Computed properties of In5GaN4As2 (P1)

This crystal was derived from In3N2As (Imm2; itself made from InN by substitution) by replacing 16.7% of the In by Ga in an ordered pattern.

Structure relaxed by r2SCAN in a DFT program. Relaxed separately: the hybrid HSE06 and PBEsol.

Computing times, on virtual CPUs of a shared AMD EPYC server
Method | k-points | One run
r2SCAN | 5×5×5 | 2.9 min on 1 CPU
PBEsol | 5×5×5 | 1.9 min on 1 CPU
HSE06 | 5×5×5 | 1.9 min on 6 CPUs
One run is the wall time to compute the 12-atom cell from scratch, at fixed geometry with those k-points, plus any analysis of its bands, orbitals and charges, which differs between methods.

The hardness isn't simulated, but is estimated as 0.151 times the shear modulus, by Teter's empirical rule. In tests on known covalent crystals, that was typically within 20% of the measured hardness, and at times 50% off. It leaves out the hardening of real samples by alloying, dopants and other defects. HSE06 tends to make a metal's bands too wide and its moments too large, so a GGA is often nearer to measurement.

Property | r2SCAN | HSE06 | PBEsol
Formation energy (eV/atom) | −0.093 | 0.030 | 0.012
Volume per atom (Å³) | 18.18 | 18.07 | 18.03
Bulk modulus (GPa) | n/a | n/a | 102
Vickers hardness estimate (GPa) | n/a | n/a | 6.0

It has no band gap in r2SCAN. It has none in HSE06 either.

At 0 K, r2SCAN finds no imaginary vibration at the zone centre. Its r2SCAN energy of mixing from In3N2As and Ga3N2As in the Imm2 structure is +16 meV/atom.

The crystal is triclinic (P1). Its primitive cell in extended XYZ format, in Å:
12
Lattice="3.6965 0.0436 -5.2102 3.6995 -0.0383 5.2123 1.8455 -5.6792 2.6489" pbc="T T T"
N 5.683 -3.712 4.017
N 5.404 -3.668 -1.194
N 3.706 -2.07 1.23
N 7.385 -1.949 1.304
As 5.556 -0.013 -1.396
As 3.689 -5.53 1.273
Ga 3.701 -3.489 -0.135
In 3.688 -3.562 5.058
In 5.52 -5.621 -2.162
In 3.721 -0.021 0.393
In 1.841 -2.23 2.425
In 5.554 -2.158 2.486